Relaxed structures: V7Rh

Biaxial strain was applied to V7Rh in the (001) plane. Positive strain is tensile. The atoms and the rest of the lattice relaxed, so that the only stress is the imposed one.

V7Rh (I4/mmm), relaxed in PBEsol (Quantum ESPRESSO):
{"group": "I4/mmm", "cell": {"a": 4.175, "c": 11.828}, "sites": [["Rh", "2b", 0, 0, 0.5], ["V", "2a", 0, 0, 0], ["V", "4e", 0, 0, 0.2455], ["V", "8g", 0, 0.5, 0.1271]]}

V7Rh (I4/mmm), relaxed in rMS-RPBEl (VASP):
{"group": "I4/mmm", "cell": {"a": 4.211, "c": 11.963}, "sites": [["Rh", "2b", 0, 0, 0.5], ["V", "2a", 0, 0, 0], ["V", "4e", 0, 0, 0.2463], ["V", "8g", 0, 0.5, 0.1266]]}

V7Rh (I4/mmm), -1% biaxial strain in the (001) plane, relaxed in r2SCAN (VASP):
{"group": "I4/mmm", "cell": {"a": 4.167, "c": 12.044}, "sites": [["Rh", "2b", 0, 0, 0.5], ["V", "2a", 0, 0, 0], ["V", "4e", 0, 0, 0.2453], ["V", "8g", 0, 0.5, 0.1266]]}

V7Rh (I4/mmm), -1% biaxial strain in the (001) plane, relaxed in PBEsol (Quantum ESPRESSO):
{"group": "I4/mmm", "cell": {"a": 4.133, "c": 11.934}, "sites": [["Rh", "2b", 0, 0, 0.5], ["V", "2a", 0, 0, 0], ["V", "4e", 0, 0, 0.2456], ["V", "8g", 0, 0.5, 0.1271]]}

V7Rh (I4/mmm), -1% biaxial strain in the (001) plane, relaxed in rMS-RPBEl (VASP):
{"group": "I4/mmm", "cell": {"a": 4.169, "c": 12.075}, "sites": [["Rh", "2b", 0, 0, 0.5], ["V", "2a", 0, 0, 0], ["V", "4e", 0, 0, 0.2464], ["V", "8g", 0, 0.5, 0.1266]]}

V7Rh (I4/mmm), -2% biaxial strain in the (001) plane, relaxed in r2SCAN (VASP):
{"group": "I4/mmm", "cell": {"a": 4.125, "c": 12.154}, "sites": [["Rh", "2b", 0, 0, 0.5], ["V", "2a", 0, 0, 0], ["V", "4e", 0, 0, 0.2453], ["V", "8g", 0, 0.5, 0.1266]]}

V7Rh (I4/mmm), -2% biaxial strain in the (001) plane, relaxed in PBEsol (Quantum ESPRESSO):
{"group": "I4/mmm", "cell": {"a": 4.092, "c": 12.042}, "sites": [["Rh", "2b", 0, 0, 0.5], ["V", "2a", 0, 0, 0], ["V", "4e", 0, 0, 0.2456], ["V", "8g", 0, 0.5, 0.1271]]}

V7Rh (I4/mmm), -2% biaxial strain in the (001) plane, relaxed in rMS-RPBEl (VASP):
{"group": "I4/mmm", "cell": {"a": 4.127, "c": 12.192}, "sites": [["Rh", "2b", 0, 0, 0.5], ["V", "2a", 0, 0, 0], ["V", "4e", 0, 0, 0.2464], ["V", "8g", 0, 0.5, 0.1265]]}

V7Rh (I4/mmm), -3% biaxial strain in the (001) plane, relaxed in r2SCAN (VASP):
{"group": "I4/mmm", "cell": {"a": 4.083, "c": 12.27}, "sites": [["Rh", "2b", 0, 0, 0.5], ["V", "2a", 0, 0, 0], ["V", "4e", 0, 0, 0.2454], ["V", "8g", 0, 0.5, 0.1266]]}

V7Rh (I4/mmm), -3% biaxial strain in the (001) plane, relaxed in PBEsol (Quantum ESPRESSO):
{"group": "I4/mmm", "cell": {"a": 4.05, "c": 12.155}, "sites": [["Rh", "2b", 0, 0, 0.5], ["V", "2a", 0, 0, 0], ["V", "4e", 0, 0, 0.2456], ["V", "8g", 0, 0.5, 0.1271]]}

V7Rh (I4/mmm), -3% biaxial strain in the (001) plane, relaxed in rMS-RPBEl (VASP):
{"group": "I4/mmm", "cell": {"a": 4.085, "c": 12.321}, "sites": [["Rh", "2b", 0, 0, 0.5], ["V", "2a", 0, 0, 0], ["V", "4e", 0, 0, 0.2462], ["V", "8g", 0, 0.5, 0.1262]]}

V7Rh (I4/mmm), -3% biaxial strain in the (001) plane, other dimensions held, relaxed in r2SCAN (VASP):
{"group": "I4/mmm", "cell": {"a": 4.083, "c": 11.934}, "sites": [["Rh", "2b", 0, 0, 0.5], ["V", "2a", 0, 0, 0], ["V", "4e", 0, 0, 0.2456], ["V", "8g", 0, 0.5, 0.1268]]}

V7Rh (I4/mmm), -3% biaxial strain in the (001) plane, other dimensions held, relaxed in PBEsol (Quantum ESPRESSO):
{"group": "I4/mmm", "cell": {"a": 4.05, "c": 11.828}, "sites": [["Rh", "2b", 0, 0, 0.5], ["V", "2a", 0, 0, 0], ["V", "4e", 0, 0, 0.2459], ["V", "8g", 0, 0.5, 0.1273]]}

V7Rh (I4/mmm), -3% biaxial strain in the (001) plane, other dimensions held, relaxed in rMS-RPBEl (VASP):
{"group": "I4/mmm", "cell": {"a": 4.085, "c": 11.962}, "sites": [["Rh", "2b", 0, 0, 0.5], ["V", "2a", 0, 0, 0], ["V", "4e", 0, 0, 0.2464], ["V", "8g", 0, 0.5, 0.1271]]}
